Crystal record: Cd3HgSeS3 (Ima2)

This crystal was modelled from Cd3HgTe4 (Amm2; itself made from CdTe by substitution) by replacing Te by S, then replacing 25% of the S by Se in an ordered pattern, then rearranging the Se and S atoms into a pattern of space group Ima2.

Structure relaxed by HSE06 in the program VASP. Also run on that structure: G0W0@r2SCAN (VASP).

Computing times, on virtual CPUs of a shared Intel Xeon server
Method | k-points | One run
HSE06 (VASP) | 2×2×2 | 6.4 min on 12 CPUs
r2SCAN (VASP) | 4×4×4 | 3.1 min on 8 CPUs
HSE03 (VASP) | 2×2×2 | 6.3 min on 12 CPUs
G0W0@r2SCAN (VASP) | 2×2×2 | 23 min on 16 CPUs
One run is the wall time to compute the 16-atom cell from scratch, at fixed geometry with those k-points, plus any analysis of its bands, orbitals and charges, which differs between methods. Semilocal runs correct the energies, forces and stresses of HSE06 (VASP) for a coarse k-mesh, and a single run's time leaves them out.

The G0W0@r2SCAN gap is rough, as its basis and k-mesh aren't fully converged. Spin-orbit coupling is left out of the properties listed below, though the crystal holds Hg. The formation energy's elemental references include the S8 molecule. The HSE06 k-mesh is coarse, which can put its gap about 0.05 eV off.

The crystal is orthorhombic (Ima2). Its primitive cell in extended XYZ format, in Å:
16
Lattice="4.2198 -4.2154 -5.9626 -4.2198 4.2154 -5.9626 4.2198 4.2154 5.9626" pbc="T T T"
Cd 4.22 4.165 -5.921
Cd 4.22 0.051 0.041
Cd 6.277 2.114 -3.015
Cd 2.163 2.114 -3.015
Cd 2.163 2.102 2.947
Cd 6.277 2.102 2.947
S 2.11 0 -4.458
S 2.11 4.215 1.504
S 0 6.332 -1.495
S 4.22 2.099 -1.495
S -2.11 4.215 -4.472
S 2.11 4.215 -4.472
Se 0 2.123 -7.464
Se 0 2.092 -1.502
Hg 4.22 4.178 0.028
Hg 4.22 0.037 -5.934

Property | HSE06 | G0W0@r2SCAN
Band gap (eV) | 1.42 | 1.24
Formation energy (eV/atom) | −0.615 | n/a
Volume per atom (Å³) | 26.52 | n/a

In HSE06 the gap is direct in this ordered cell; the valence edge is mainly S p and Se p; the conduction edge is mainly Cd s, S s and Hg s. PBEsol in the program VASP disagrees on the band gap, giving 0.38 eV. Local-orbital PBEsol in the program SIESTA disagrees on the band gap, giving 0.50 eV.

At 0 K, the machine-learned potential MACE-MPA-0 finds no imaginary vibration at the zone centre. In HSE06 another ordering, of space group Amm2, lies 4 meV/atom lower.